Relaxed structures: C2HgN2

Hydrostatic pressure was applied to C2HgN2. The atoms and the lattice relaxed at each pressure.

C2HgN2 (I-42d), relaxed in HSE06+D3 (VASP):
{"group": "I-42d", "cell": {"a": 9.638, "c": 8.995}, "sites": [["C", "16e", 0.0426, 0.1956, 0.8315], ["Hg", "8d", 0.2064, 0.75, 0.125], ["N", "16e", 0.0758, 0.6948, 0.4384]]}

C2HgN2 (I-42d), relaxed in rev-vdW-DF2 (Quantum ESPRESSO) (doubtful: it relaxed to a cell whose proportions differ from the given one's by over 8%):
{"group": "I-42d", "cell": {"a": 10.002, "c": 8.628}, "sites": [["C", "16e", 0.0483, 0.2166, 0.8464], ["Hg", "8d", 0.2226, 0.75, 0.125], ["N", "16e", 0.0681, 0.7158, 0.415]]}

C2HgN2 (I-42d), relaxed in r2SCAN+D3(BJ) (VASP):
{"group": "I-42d", "cell": {"a": 9.565, "c": 8.683}, "sites": [["C", "16e", 0.0409, 0.1909, 0.8303], ["Hg", "8d", 0.2002, 0.75, 0.125], ["N", "16e", 0.0794, 0.6912, 0.4374]]}

C2HgN2 (I-42d), at 2 GPa, relaxed in HSE06+D3 (VASP):
{"group": "I-42d", "cell": {"a": 9.309, "c": 8.502}, "sites": [["C", "16e", 0.0373, 0.1786, 0.821], ["Hg", "8d", 0.1889, 0.75, 0.125], ["N", "16e", 0.0853, 0.6808, 0.4494]]}

C2HgN2 (I-42d), at 2 GPa, relaxed in rev-vdW-DF2 (Quantum ESPRESSO):
{"group": "I-42d", "cell": {"a": 9.318, "c": 8.338}, "sites": [["C", "16e", 0.0386, 0.175, 0.8183], ["Hg", "8d", 0.1834, 0.75, 0.125], ["N", "16e", 0.0855, 0.6759, 0.4504]]}

C2HgN2 (I-42d), at 2 GPa, relaxed in r2SCAN+D3(BJ) (VASP):
{"group": "I-42d", "cell": {"a": 9.27, "c": 8.264}, "sites": [["C", "16e", 0.0366, 0.1747, 0.8186], ["Hg", "8d", 0.1837, 0.75, 0.125], ["N", "16e", 0.0873, 0.6764, 0.4499]]}

C2HgN2 (I-42d), at 4 GPa, relaxed in HSE06+D3 (VASP):
{"group": "I-42d", "cell": {"a": 9.175, "c": 8.133}, "sites": [["C", "16e", 0.0354, 0.1712, 0.8149], ["Hg", "8d", 0.1812, 0.75, 0.125], ["N", "16e", 0.0891, 0.6737, 0.4547]]}

C2HgN2 (I-42d), at 4 GPa, relaxed in rev-vdW-DF2 (Quantum ESPRESSO):
{"group": "I-42d", "cell": {"a": 9.196, "c": 7.941}, "sites": [["C", "16e", 0.0372, 0.1678, 0.8108], ["Hg", "8d", 0.1764, 0.75, 0.125], ["N", "16e", 0.0887, 0.6675, 0.4567]]}

C2HgN2 (I-42d), at 4 GPa, relaxed in r2SCAN+D3(BJ) (VASP):
{"group": "I-42d", "cell": {"a": 9.157, "c": 7.921}, "sites": [["C", "16e", 0.0353, 0.1681, 0.8118], ["Hg", "8d", 0.177, 0.75, 0.125], ["N", "16e", 0.0903, 0.6689, 0.4556]]}

C2HgN2 (I-42d), at 6 GPa, relaxed in HSE06+D3 (VASP):
{"group": "I-42d", "cell": {"a": 9.101, "c": 7.824}, "sites": [["C", "16e", 0.0347, 0.1661, 0.8094], ["Hg", "8d", 0.1765, 0.75, 0.125], ["N", "16e", 0.091, 0.6673, 0.4587]]}

C2HgN2 (I-42d), at 6 GPa, relaxed in rev-vdW-DF2 (Quantum ESPRESSO):
{"group": "I-42d", "cell": {"a": 9.131, "c": 7.606}, "sites": [["C", "16e", 0.0368, 0.1636, 0.8046], ["Hg", "8d", 0.1731, 0.75, 0.125], ["N", "16e", 0.0902, 0.6608, 0.4609]]}

C2HgN2 (I-42d), at 6 GPa, relaxed in r2SCAN+D3(BJ) (VASP):
{"group": "I-42d", "cell": {"a": 9.095, "c": 7.622}, "sites": [["C", "16e", 0.035, 0.1639, 0.806], ["Hg", "8d", 0.1735, 0.75, 0.125], ["N", "16e", 0.0916, 0.6623, 0.4599]]}
